In3GeBi (P21/m)

In3GeBi was modelled from In3SnBi (P21/m) by replacing Sn by Ge.

Method
The DFT code relaxed the cell in PBEsol, with the DFT code's soft PAW datasets, plane waves to 420 eV, Gaussian smearing of 0.1 eV. A copy was also relaxed with the hybrid HSE06, the machine-learned potential MACE-MPA-0 and r2SCAN.

Computing times, on virtual CPUs of a shared AMD EPYC server
Method | k-points | One run
PBEsol | 7×6×3 | 56 s on 1 CPU
r2SCAN | 7×6×3 | 53 s on 1 CPU
HSE06 | 7×6×3 | 2.6 min on 6 CPUs
MACE-MPA-0 | n/a | under 1 s on 1 CPU
One run is the wall time to compute the 10-atom cell from scratch, at fixed geometry with those k-points, plus any analysis of its bands, orbitals and charges, which differs between methods.

HSE06 tends to make a metal's bands too wide and its moments too large, so a GGA is often nearer to measurement. The density of states is a broadened average over interpolated bands, and can be 20% or more from the value at the Fermi level itself.

Structure
The crystal is monoclinic, P21/m (No. 11), with a = 4.520 Å, b = 4.975 Å, c = 11.514 Å, β = 98.8°. Its sites are In 2e (0.038, 1/4, 0.0982), 2e (0.707, 1/4, 0.3125), 2e (0.132, 3/4, 0.3412); Ge 2e (0.324, 1/4, 0.4816); Bi 2e (0.481, 3/4, 0.1260).

Stability
At 0 K, PBEsol finds no imaginary vibration at the zone centre, though MACE-MPA-0 finds almost no stiffness against one strain. In PBEsol it is unstable against its elements.

Properties
Formation energy (eV/atom): PBEsol gives 0.065, HSE06 gives 0.098, MACE-MPA-0 gives 0.069, r2SCAN gives 0.097
Volume per atom (Å³): PBEsol gives 25.58, HSE06 gives 26.62, MACE-MPA-0 gives 27.10, r2SCAN gives 26.82
Density of states at E_F (states/eV per atom): PBEsol gives 0.46, HSE06 gives 0.40, r2SCAN gives 0.44
Highest phonon at Γ (cm⁻¹): PBEsol gives 148, MACE-MPA-0 gives 134, r2SCAN gives 157

It has no band gap in PBEsol. It has none in HSE06 either.